Relaxed structures: Ge

Shear strain was applied to pure Ge between [1-100] and [0001]. The strain is the decrease of the right angle between them, in hundredths of a radian. Only the atoms relaxed in the strained cells.

Ge (P63/mmc), +1.12% shear strain between [1-100] and [0001], relaxed in PBEsol (GPAW):
{"group": "C2/m", "cell": {"a": 6.958, "b": 4.017, "c": 13.162, "beta": 90.64}, "sites": [["Ge", "4i", 0.0003, 0, 0.4067], ["Ge", "4i", 0.0004, 0, 0.9067], ["Ge", "4i", 0.1661, 0.5, 0.3442], ["Ge", "4i", 0.1671, 0.5, 0.1558]]}

Ge (P63/mmc), +2.25% shear strain between [1-100] and [0001], relaxed in PBEsol (GPAW):
{"group": "C2/m", "cell": {"a": 6.958, "b": 4.017, "c": 13.162, "beta": 91.29}, "sites": [["Ge", "4i", 0.0003, 0, 0.4067], ["Ge", "4i", 0.0007, 0, 0.9067], ["Ge", "4i", 0.1653, 0.5, 0.3442], ["Ge", "4i", 0.1677, 0.5, 0.1558]]}

Ge (P63/mmc), +3.38% shear strain between [1-100] and [0001], relaxed in PBEsol (GPAW):
{"group": "C2/m", "cell": {"a": 6.959, "b": 4.017, "c": 13.163, "beta": 91.94}, "sites": [["Ge", "4i", 0.0002, 0, 0.4067], ["Ge", "4i", 0.001, 0, 0.9067], ["Ge", "4i", 0.1645, 0.5, 0.3441], ["Ge", "4i", 0.1681, 0.5, 0.1558]]}
